Relaxed structures: AlB2N3

In AlB2N3, every N atom was replaced by P, As or Sb. Each began in the structure of AlB2N3, and the atoms and the lattice relaxed within its symmetry.

AlB2N3 (Cmcm), unstable to distortion according to a learned potential, relaxed in rev-vdW-DF2 (VASP):
{"group": "Cmcm", "cell": {"a": 2.669, "b": 14.449, "c": 5.852}, "sites": [["Al", "4c", 0, 0.2862, 0.75], ["B", "4c", 0, 0.0409, 0.25], ["B", "4c", 0, 0.3918, 0.25], ["N", "4c", 0, 0.0595, 0.75], ["N", "4c", 0, 0.2917, 0.25], ["N", "4c", 0, 0.4109, 0.75]]}

AlB2P3 (Cmcm), unstable to distortion according to a learned potential, relaxed in rev-vdW-DF2 (VASP):
{"group": "Cmcm", "cell": {"a": 3.381, "b": 18.395, "c": 6.796}, "sites": [["Al", "4c", 0, 0.2818, 0.75], ["B", "4c", 0, 0.046, 0.25], ["B", "4c", 0, 0.397, 0.25], ["P", "4c", 0, 0.0552, 0.75], ["P", "4c", 0, 0.2951, 0.25], ["P", "4c", 0, 0.4062, 0.75]]}

AlB2As3 (Cmcm), unstable to distortion according to a learned potential, relaxed in rev-vdW-DF2 (VASP):
{"group": "Cmcm", "cell": {"a": 3.558, "b": 19.272, "c": 6.981}, "sites": [["Al", "4c", 0, 0.2802, 0.75], ["As", "4c", 0, 0.0541, 0.75], ["As", "4c", 0, 0.2951, 0.25], ["As", "4c", 0, 0.4037, 0.75], ["B", "4c", 0, 0.0479, 0.25], ["B", "4c", 0, 0.3977, 0.25]]}

AlB2Sb3 (Cmcm), unstable to distortion according to a learned potential, relaxed in rev-vdW-DF2 (VASP):
{"group": "Cmcm", "cell": {"a": 3.74, "b": 24.161, "c": 5.576}, "sites": [["Al", "4c", 0, 0.286, 0.75], ["B", "4c", 0, 0.0405, 0.25], ["B", "4c", 0, 0.3976, 0.25], ["Sb", "4c", 0, 0.0516, 0.75], ["Sb", "4c", 0, 0.3026, 0.25], ["Sb", "4c", 0, 0.4078, 0.75]]}
